Relaxed structures: CdZn3S4

Biaxial strain was applied to CdZn3S4 in the (10-10) plane. Positive strain is tensile. Indices refer to the conventional cell of the ordered crystal (P3m1). The atoms and the rest of the lattice relaxed, so that the only stress is the imposed one.

CdZn3S4 (P3m1), -0.75% biaxial strain in the (10-10) plane, relaxed in PBE:
{"group": "Cm", "cell": {"a": 6.834, "b": 3.89, "c": 12.863, "beta": 90.0}, "sites": [["Cd", "2a", 0.0002, 0, 0.755], ["S", "2a", 0.0019, 0, 0.9523], ["S", "2a", 0.0019, 0, 0.4338], ["S", "2a", 0.3311, 0, 0.6731], ["S", "2a", 0.3314, 0, 0.1931], ["Zn", "2a", 0.3337, 0, 0.4912], ["Zn", "2a", 0.3337, 0, 0.0104], ["Zn", "2a", 0.4996, 0.5, 0.2511]]}

CdZn3S4 (P3m1), +0.75% biaxial strain in the (10-10) plane, relaxed in PBE:
{"group": "Cm", "cell": {"a": 6.746, "b": 3.949, "c": 13.058, "beta": 90.0}, "sites": [["Cd", "2a", 0.0002, 0, 0.7553], ["S", "2a", 0.0018, 0, 0.9516], ["S", "2a", 0.0018, 0, 0.4332], ["S", "2a", 0.1645, 0.5, 0.6726], ["S", "2a", 0.1648, 0.5, 0.1925], ["Zn", "2a", 0.167, 0.5, 0.4919], ["Zn", "2a", 0.167, 0.5, 0.011], ["Zn", "2a", 0.4997, 0.5, 0.2517]]}

CdZn3S4 (P3m1), +1.5% biaxial strain in the (10-10) plane, relaxed in PBE:
{"group": "Cm", "cell": {"a": 6.704, "b": 3.979, "c": 13.155, "beta": 90.0}, "sites": [["Cd", "2a", 0.0005, 0, 0.2446], ["S", "2a", 0.0035, 0, 0.0487], ["S", "2a", 0.0035, 0, 0.567], ["S", "2a", 0.1624, 0.5, 0.3276], ["S", "2a", 0.1631, 0.5, 0.8077], ["Zn", "2a", 0.1672, 0.5, 0.5077], ["Zn", "2a", 0.1672, 0.5, 0.9887], ["Zn", "2a", 0.4994, 0.5, 0.748]]}

CdZn3S4 (P3m1), +1.5% biaxial strain in the (10-10) plane, other dimensions held, relaxed in PBE:
{"group": "Cm", "cell": {"a": 6.789, "b": 3.979, "c": 13.155, "beta": 90.0}, "sites": [["Cd", "2a", 0.4997, 0.5, 0.2451], ["S", "2a", 0.3352, 0, 0.8075], ["S", "2a", 0.3356, 0, 0.3271], ["S", "2a", 0.4982, 0.5, 0.0486], ["S", "2a", 0.4982, 0.5, 0.5667], ["Zn", "2a", 0.0004, 0, 0.7482], ["Zn", "2a", 0.3329, 0, 0.9889], ["Zn", "2a", 0.333, 0, 0.5079]]}
